Relaxed structures: BiVO4

One point defect at a time was put into BiVO4: V vacancy; Bi vacancy; V interstitial. The perfect cell has 24 atoms. Its lattice was held, and the atoms relaxed.

A neutral V vacancy in BiVO4 (I41/a), 24-atom cell, spin-polarized, relaxed in r2SCAN (VASP):
23
Lattice="-2.565 -2.565 -5.8093 2.565 2.565 -5.8093 5.13 -5.13 0" pbc="T T T"
Bi 0 0 -11.414
O 3.964 -4.19 -9.745
O 1.166 -0.94 -9.745
V 2.795 -4.951 -8.646
V 2.335 -0.179 -8.646
O 3.854 -5.978 -7.771
O 1.782 -3.772 -7.766
O 3.348 -1.358 -7.766
O 1.276 0.848 -7.771
O 4.237 -3.626 -6.74
O 0.893 -1.504 -6.74
V 0 0 -6.142
Bi 2.565 -2.565 -5.91
O 3.94 -5.864 -5.14
O 1.19 0.734 -5.14
O 1.788 -4.015 -4.708
O 3.342 -1.115 -4.708
O 4.325 -3.398 -3.643
O 0.805 -1.732 -3.643
Bi 2.7 -4.902 -2.797
Bi 2.43 -0.228 -2.797
O 3.824 -4.162 -1.022
O 1.306 -0.968 -1.022

A neutral V vacancy in BiVO4 (I41/a), 24-atom cell, spin-polarized, relaxed in PBEsol (VASP):
23
Lattice="-2.5558 -2.5558 -5.7846 2.5558 2.5558 -5.7846 5.1116 -5.1116 0" pbc="T T T"
Bi 0 0 -11.378
O 3.946 -4.157 -9.691
O 1.166 -0.954 -9.691
V 2.782 -4.929 -8.599
V 2.33 -0.183 -8.599
O 3.838 -5.969 -7.73
O 1.763 -3.754 -7.724
O 3.348 -1.357 -7.724
O 1.274 0.857 -7.73
O 4.223 -3.619 -6.726
O 0.889 -1.493 -6.726
V 0 0 -6.116
Bi 2.556 -2.556 -5.874
O 3.922 -5.836 -5.105
O 1.19 0.724 -5.105
O 1.771 -4.013 -4.678
O 3.341 -1.099 -4.678
O 4.312 -3.376 -3.642
O 0.8 -1.736 -3.642
Bi 2.688 -4.898 -2.799
Bi 2.424 -0.214 -2.799
O 3.807 -4.128 -1.037
O 1.304 -0.984 -1.037

A neutral Bi vacancy in BiVO4 (I41/a), 24-atom cell, spin-polarized, relaxed in r2SCAN (VASP):
23
Lattice="-2.565 -2.565 -5.8093 2.565 2.565 -5.8093 5.13 -5.13 0" pbc="T T T"
V 2.565 -2.565 -11.264
O 3.521 -3.872 -9.818
O 1.609 -1.258 -9.818
V 2.588 -4.913 -8.754
V 2.542 -0.217 -8.754
O 3.664 -5.92 -7.929
O 1.466 0.791 -7.929
O 1.794 -3.735 -7.738
O 3.336 -1.395 -7.738
O 4.319 -3.632 -6.568
O 0.811 -1.498 -6.568
Bi 2.565 -2.565 -5.991
V 0 0 -5.87
O 3.963 -5.777 -4.87
O 1.571 -4.171 -4.935
O 3.559 -0.959 -4.935
O 1.167 0.647 -4.87
O 3.906 -3.272 -3.657
O 1.224 -1.858 -3.657
Bi 2.688 -5.141 -3.059
Bi 2.442 0.011 -3.059
O 3.176 -3.603 -0.822
O 1.954 -1.527 -0.822

A neutral Bi vacancy in BiVO4 (I41/a), 24-atom cell, spin-polarized, relaxed in PBEsol (VASP):
23
Lattice="-2.5558 -2.5558 -5.7846 2.5558 2.5558 -5.7846 5.1116 -5.1116 0" pbc="T T T"
V 2.556 -2.556 -11.417
O 3.589 -3.921 -9.701
O 1.523 -1.191 -9.701
V 2.587 -4.919 -8.711
V 2.524 -0.193 -8.711
O 3.59 -6.005 -7.875
O 1.522 0.893 -7.875
O 1.784 -3.718 -7.712
O 3.327 -1.394 -7.712
O 4.296 -3.657 -6.595
O 0.816 -1.455 -6.595
Bi 2.556 -2.556 -5.886
V 0 0 -5.815
O 1.526 -4.202 -4.928
O 3.585 -0.91 -4.928
O 3.945 -5.746 -4.817
O 1.167 0.635 -4.817
O 3.858 -3.226 -3.71
O 1.253 -1.886 -3.71
Bi 2.661 -5.084 -2.938
Bi 2.45 -0.027 -2.938
O 3.196 -3.688 -0.869
O 1.915 -1.424 -0.869

A neutral V interstitial in BiVO4 (I41/a), 24-atom cell, spin-polarized, relaxed in r2SCAN (VASP):
25
Lattice="-2.565 -2.565 -5.8093 2.565 2.565 -5.8093 5.13 -5.13 0" pbc="T T T"
V 2.565 -2.565 -11.297
O 3.598 -4.187 -9.867
O 1.532 -0.943 -9.867
Bi 5.049 -2.781 -8.871
Bi 0.081 -2.349 -8.871
O 1.671 -4.031 -7.901
O 3.459 -1.099 -7.901
O 3.324 -6.437 -7.796
O 1.806 1.307 -7.796
O 4.298 -3.992 -6.633
O 0.832 -1.138 -6.633
Bi 2.565 -2.565 -5.854
V 0 0 -5.678
O 1.486 -4.346 -4.907
O 3.644 -0.784 -4.907
O 4.026 -6.058 -4.687
O 1.104 0.928 -4.687
O 3.596 -3.425 -3.681
O 1.534 -1.705 -3.681
V 5.166 -2.696 -3.095
V -0.036 -2.434 -3.095
V 2.565 -2.565 -2.107
O 3.251 -3.853 -0.855
O 1.879 -1.277 -0.855
Bi 0 0 -0.278

A neutral V interstitial in BiVO4 (I41/a), 24-atom cell, spin-polarized, relaxed in PBEsol (VASP) (doubtful):
25
Lattice="-2.5558 -2.5558 -5.7846 2.5558 2.5558 -5.7846 5.1116 -5.1116 0" pbc="T T T"
V 2.556 -2.556 -11.329
O 3.662 -4.304 -9.731
O 1.45 -0.807 -9.731
Bi 5.063 -2.767 -8.814
Bi 0.048 -2.344 -8.814
O 3.285 -6.407 -7.781
O 1.686 -3.977 -7.767
O 3.425 -1.134 -7.767
O 1.827 1.295 -7.781
O 4.309 -3.913 -6.712
O 0.803 -1.199 -6.712
Bi 2.556 -2.556 -5.806
V 0 0 -5.776
O 3.927 -5.944 -4.818
O 1.402 -4.31 -4.822
O 3.709 -0.802 -4.822
O 1.185 0.833 -4.818
O 3.645 -3.386 -3.737
O 1.467 -1.726 -3.737
V 5.078 -2.638 -2.956
V 0.033 -2.474 -2.956
V 2.556 -2.556 -2.162
O 3.302 -3.805 -0.856
O 1.809 -1.307 -0.856
Bi 0 0 -0.137
